TlCuSnTe3 (P21/m)

TlCuSnTe3 was derived from AgCuSnTe3 (P21/m) by replacing Ag by Tl.

Method
PBEsol: plane-wave DFT (VASP), gave the structure
PET-OMAD-S: machine-learned potential, relaxed for itself
r2SCAN: meta-GGA DFT (VASP), relaxed for itself
SOGGA: plane-wave DFT (VASP), relaxed for itself

Computing times, on virtual CPUs of a shared AMD EPYC server
Method | k-points | One run
PBEsol (VASP) | 4×7×4 | 4.1 min on 8 CPUs
SOGGA (VASP) | 4×7×4 | 4.3 min on 8 CPUs
r2SCAN (VASP) | 4×7×4 | 7.2 min on 16 CPUs
HSE06 (VASP) | 4×8×4 | 75 min on 16 CPUs
PET-OMAD-S | n/a | under 1 s on 1 CPU
One run is the wall time to compute the 12-atom cell from scratch, at fixed geometry with those k-points, plus any analysis of its bands, orbitals and charges, which differs between methods. HSE06 (VASP) takes its exact exchange from every second k-point along each axis.

An atom moved by 0.8 Å as the cell relaxed, so its bonds may not be those that it was built with. SOGGA is a GGA for solids, which keeps the gradient expansion to second order. The density of states is a broadened average over interpolated bands, and can be 20% or more from the value at the Fermi level itself.

Structure
The crystal is monoclinic (P21/m). Its primitive cell in extended XYZ format, in Å:
12
Lattice="8.9319 0 -0.3486 0 -4.4713 0 0.612 0 -8.702" pbc="T T T"
Cu 5.715 -3.353 -8.632
Cu 3.829 -1.118 -0.419
Tl 1.143 -3.353 -3.276
Tl 8.401 -1.118 -5.775
Sn 5.647 -3.353 -2.87
Sn 3.897 -1.118 -6.181
Te 1.721 -3.353 -6.502
Te 7.823 -1.118 -2.549
Te 2.474 -3.353 -0.313
Te 7.07 -1.118 -8.738
Te 6.061 -3.353 -5.884
Te 3.483 -1.118 -3.166

Properties
Method | Formation energy (eV/atom) | Volume per atom (Å³) | Bulk modulus (GPa) | Density of states within 0.4 eV of E_F (states/eV per atom)
PBEsol | −0.137 | 28.88 | n/a | 0.29
PET-OMAD-S | −0.141 | 28.65 | 31 | n/a
r2SCAN | −0.173 | 30.70 | n/a | 0.20
SOGGA | −0.134 | 28.08 | n/a | 0.30

It has no band gap in PBEsol, and the states at the Fermi level are mainly Te p and Cu d.

Stability
At 0 K, PET-OMAD-S finds no imaginary vibration in a supercell of 24 atoms.